Relaxed structures: LaMnSi2

In strained LaMnSi2, one La atom in 8 was replaced by Ba, Ce or Gd. All runs used one cell of 32 atoms, in which the atoms and the lattice normal to the strained plane relaxed.

LaMnSi2 (Cmcm), under -1% of biaxial strain in the (010) plane, spin-polarized, relaxed in PBEsol:
{"group": "Cmcm", "cell": {"a": 4.066, "b": 17.666, "c": 3.952}, "sites": [["La", "4c", 0, 0.103, 0.25], ["Mn", "4c", 0, 0.2493, 0.75], ["Si", "4c", 0, 0.3198, 0.25], ["Si", "4c", 0, 0.4634, 0.25]]}

Ba substituting for La in LaMnSi2 (Cmcm), under -1% of biaxial strain in the (010) plane, 1 in 8, spin-polarized, relaxed in PBEsol:
32
Lattice="0 -8.1313 0 -7.9045 4.0656 0 3.9522 2.0328 -8.9146" pbc="T T T"
Si 0.988 -4.066 -8.244
Si -2.964 0.029 -8.244
Si 0.988 0 -8.238
Si -2.964 4.037 -8.244
La 2.969 -6.1 -7.078
La -0.993 -2.031 -7.078
La 2.953 -2.031 -7.056
La -0.977 2.031 -7.056
Si 0.988 -4.066 -5.702
Si -2.969 0.007 -5.716
Si 0.988 0 -5.674
Si -2.959 4.058 -5.716
Mn 0.993 -6.082 -4.477
Mn -0.995 -4.065 -4.463
Mn -2.964 -2.033 -4.494
Mn 0.983 -2.049 -4.477
Mn -4.933 -0.001 -4.463
Mn -1.008 -0.001 -4.461
Mn -2.964 2.033 -4.48
Mn -4.921 4.067 -4.461
Si -1.002 -6.08 -3.244
Si -1.007 -2.052 -3.242
Si -4.921 -2.014 -3.242
Si -4.927 2.014 -3.244
La -2.979 -4.067 -1.832
La -6.916 0 -1.845
La -2.949 0.001 -1.832
Ba -6.916 4.066 -1.824
Si -1.007 -6.06 -0.626
Si -1.009 -2.072 -0.626
Si -4.919 -1.994 -0.626
Si -4.922 1.994 -0.626

Ce substituting for La in LaMnSi2 (Cmcm), under -1% of biaxial strain in the (010) plane, 1 in 8, spin-polarized, relaxed in PBEsol:
32
Lattice="0 -8.1313 0 -7.9045 4.0656 0 3.9522 2.0328 -8.7825" pbc="T T T"
Si -2.964 -0.025 -8.152
Si 0.988 0 -8.152
Si -2.965 4.09 -8.152
Si 0.988 -4.066 -8.149
La 2.961 -6.097 -6.969
La -0.985 -2.034 -6.969
La 2.971 -2.034 -6.985
La -0.995 2.034 -6.985
Si 0.988 -4.066 -5.615
Si -2.959 -0.004 -5.606
Si 0.988 0 -5.626
Si -2.969 4.07 -5.606
Mn 0.985 -6.106 -4.395
Mn -0.985 -4.066 -4.371
Mn -2.964 -2.033 -4.39
Mn 0.991 -2.025 -4.395
Mn -4.944 0 -4.371
Mn -0.975 0 -4.359
Mn -2.964 2.033 -4.4
Mn -4.953 4.065 -4.359
Si -0.983 -6.103 -3.151
Si -4.948 -2.037 -3.151
Si -0.98 -2.028 -3.151
Si -4.945 2.037 -3.151
Ce -6.916 4.066 -1.856
La -2.956 -4.065 -1.811
La -6.916 0 -1.803
La -2.972 0 -1.811
Si -0.972 -6.136 -0.656
Si -4.957 -2.07 -0.657
Si -0.971 -1.996 -0.657
Si -4.956 2.07 -0.656

Gd substituting for La in LaMnSi2 (Cmcm), under -1% of biaxial strain in the (010) plane, 1 in 8, spin-polarized, relaxed in PBEsol:
32
Lattice="0 -8.1313 0 -7.9045 4.0656 0 3.9522 2.0328 -8.7829" pbc="T T T"
Si -2.965 -0.026 -8.15
Si 0.988 0 -8.157
Si -2.964 4.092 -8.15
Si 0.988 -4.066 -8.147
La 2.96 -6.097 -6.97
La -0.984 -2.034 -6.97
La 2.973 -2.034 -6.988
La -0.997 2.034 -6.988
Si 0.988 -4.066 -5.606
Si -2.961 -0.005 -5.606
Si 0.988 0 -5.644
Si -2.967 4.07 -5.606
Mn 0.986 -6.117 -4.4
Mn -0.987 -4.066 -4.366
Mn -2.964 -2.033 -4.385
Mn 0.99 -2.015 -4.4
Mn -4.942 0 -4.366
Mn -0.972 0 -4.379
Mn -2.964 2.033 -4.394
Mn -4.957 4.066 -4.379
Si -0.975 -6.117 -3.148
Si -4.957 -2.052 -3.148
Si -0.972 -2.014 -3.148
Si -4.953 2.052 -3.148
La -2.949 -4.066 -1.814
La -6.916 0 -1.807
La -2.98 0 -1.814
Gd -6.916 4.066 -1.818
Si -0.975 -6.132 -0.658
Si -4.956 -2.067 -0.659
Si -0.973 -1.999 -0.659
Si -4.953 2.067 -0.658
